Computed properties of ZrTaGe2 (Immm)

ZrTaGe2 was built from ZrTiGe2 (Pmm2; itself made from TiSi by substitution) by replacing Ti by Ta.

How was it computed?
PBE: plane-wave DFT (GPAW), gave the structure
PET-MAD-S 1.6: machine-learned potential, relaxed for itself
r2SCAN: meta-GGA DFT (VASP), at the PBE geometry

Computing times, on virtual CPUs of a shared server
Method | k-points | One run
PBE (GPAW) | 9×5×7 | 4.1 min on 2 CPUs
r2SCAN (VASP) | 9×5×7 | not given
PET-MAD-S 1.6 | n/a | under 1 s on 1 CPU
One run is the wall time to compute the 8-atom cell from scratch, at fixed geometry with those k-points, plus any analysis of its bands, orbitals and charges, which differs between methods.

A machine-learned potential finds that this structure, once disturbed, distorts and gains at least 100 meV per atom. The density of states is a broadened average over interpolated bands, and can be 20% or more from the value at the Fermi level itself.

Where are the atoms?
The crystal is orthorhombic (Immm). Its 8-atom cell in JSON:
{"lattice_angstrom": [[3.7972, 0.0, 0.0], [0.0, 7.7101, 0.0], [0.0, 0.0, 4.9539]], "species": ["Ta", "Ta", "Ge", "Ge", "Ge", "Ge", "Zr", "Zr"], "fractional": [[0.0, 0.5, 0.0508], [0.5, 0.0, 0.5508], [0.0, 0.7541, 0.5508], [0.0, 0.2459, 0.5508], [0.5, 0.2541, 0.0508], [0.5, 0.7459, 0.0508], [0.5, 0.5, 0.5508], [0.0, 0.0, 0.0508]]}

What does the calculation predict?
Property | PBE | PET-MAD-S 1.6 | r2SCAN
Formation energy (eV/atom) | −0.336 | −0.325 | n/a
Volume per atom (Å³) | 18.13 | 17.87 | n/a
Density of states within 0.4 eV of E_F (states/eV per atom) | 0.46 | n/a | 0.42

It has no band gap in PBE, and the states at the Fermi level are mainly Ta d and Zr d.

What is known of its stability?
At 0 K, PET-MAD-S 1.6 finds it unstable, with imaginary vibration at the zone centre (down to 33i cm⁻¹).